Crystal record: V2As2P (C2/m)

The starting structure is that of Mo2As3 (C2/m), with Mo replaced by V, and the As on one of its sites replaced by P.

Method
VASP relaxed the atoms and the lattice in PBE, with PBE PAW potentials (P, V_pv, As), a 520 eV cutoff, Gaussian smearing of 0.1 eV and 8×8×8 k-points along the computed cell's own vectors. The spins are collinear and spin–orbit coupling is left out, so no moment has an orbital part. An atom's moment is the part within a sphere round it, so the atoms' moments needn't add up to the cell's.

Computing times, on virtual CPUs of a shared server
Method | k-points | Work | Runs | Total CPU time
PBE (VASP) | 8×8×8 | 1 cell of 10 atoms, relaxed | 9 | 6.4 h
A total includes any relaxation, mostly from another method's geometry, and further runs for band edges, spin states, other properties or references, whose cells and meshes can differ.

The PBE formation energy is against the pure elements, each relaxed by the same method, and has no fitted corrections. In a test on known compounds, such values lay typically 0.05 eV per atom from measured enthalpies, and over 0.18 in one case of ten. It doesn't show whether the crystal is stable against other compounds.

Structure
The crystal is monoclinic, C2/m (No. 12), with a = 12.892 Å, b = 3.138 Å, c = 9.596 Å, β = 125.0°. These and the sites are of the conventional cell, and the computed one has 10 atoms.

Element | Site | Position | Spin moment in PBE (μB)
P | 4i | 0.5924, 0, 0.3188 | 0.00
V | 4i | 0.2485, 0, 0.3746 | 0.00
V | 4i | 0.3573, 0, 0.1404 | 0.00
As | 4i | 0.1277, 0, 0.0478 | 0.00
As | 4i | 0.1056, 0, 0.6344 | 0.00

Results
Net spin moment of the 10-atom cell: PBE gives 0.00 μB
Formation energy: PBE gives −0.420 eV/atom
Volume: PBE gives 15.90 Å³ per atom

In PBE the state given has no atom with a moment of 0.1 μB or more, and no gap or one of under 0.1 eV. Its spins started with sizes of 2.5 μB on V. The crystal was first relaxed from a start with parallel spins, and two other patterns of signs were then tried at that geometry. Both ended with much the same moments as the first. An order that wasn't tried may lie lower. The relaxation kept the symmetry of the atoms and their starting spins. Any distortions of under 0.02 Å were then averaged out.